Computed properties of ZnCd5SnO8 (Immm)

This crystal was derived from Cd6SnO8 (Fm-3m) by replacing 16.7% of the Cd by Zn in an ordered pattern.

How was it computed?
HSE06: hybrid DFT (VASP), gave the structure
r2SCAN: meta-GGA DFT (VASP), relaxed for itself
SevenNet-l3i5: machine-learned potential, relaxed for itself

Computing times, on virtual CPUs of a shared Intel Xeon server
Method | k-points | One run
HSE06 (VASP) | 3×3×3 | not given
r2SCAN (VASP) | 5×5×5 | not given
TASK (GPAW, second run) | 5×5×5 | 24 min on 8 CPUs
HSEsol (VASP) | 3×3×3 | not given
SevenNet-l3i5 | n/a | under 1 s on 1 CPU
One run is the wall time to compute the 15-atom cell from scratch, at fixed geometry with those k-points, plus any analysis of its bands, orbitals and charges, which differs between methods. Semilocal runs correct the energies, forces and stresses of HSE06 (VASP) for a coarse k-mesh, and a single run's time leaves them out.

A machine-learned potential finds that this structure, once disturbed, distorts and gains at least 6 meV per atom. The HSE06 k-mesh is coarse, which can put its gap about 0.05 eV off.

What does the calculation predict?
Property | Method and value
Band gap (eV) | HSE06 gives 1.41, r2SCAN gives 0.50
Formation energy (eV/atom) | HSE06 gives −1.220, r2SCAN gives −1.397, SevenNet-l3i5 gives −1.168
Volume per atom (Å³) | HSE06 gives 13.39, r2SCAN gives 13.39, SevenNet-l3i5 gives 13.92
Harmonic-mean electron mass (m_e) | r2SCAN gives 0.191

In HSE06 the valence edge is mainly O p and Cd d; the conduction edge is mainly Cd s and O s. Local-orbital AM05 in the program SIESTA disagrees on the band gap, giving 0.00 eV. PBEsol in the program VASP disagrees on the band gap, giving 0.00 eV.

What is known of its stability?
At 0 K, PBEsol in the program VASP finds it unstable against strain.

Where are the atoms?
The crystal is orthorhombic (Immm). Its primitive cell in POSCAR format:
ZnCd5SnO8
1.0
0 4.6391 4.6391
4.6236 -0.0209 4.66
4.6236 4.66 -0.0209
O Zn Cd Sn
8 1 5 1
Direct
0.2732 0.2268 0.2268
0.7268 0.7732 0.7732
0.7768 0.2232 0.2232
0.2232 0.7768 0.7768
0.2242 0.7778 0.2222
0.7758 0.2222 0.7778
0.2242 0.2222 0.7778
0.7758 0.7778 0.2222
0.5 0 0
0.5 0 0.5
0 0.5 0.5
0 0.5 0
0.5 0.5 0
0 0 0.5
0 0 0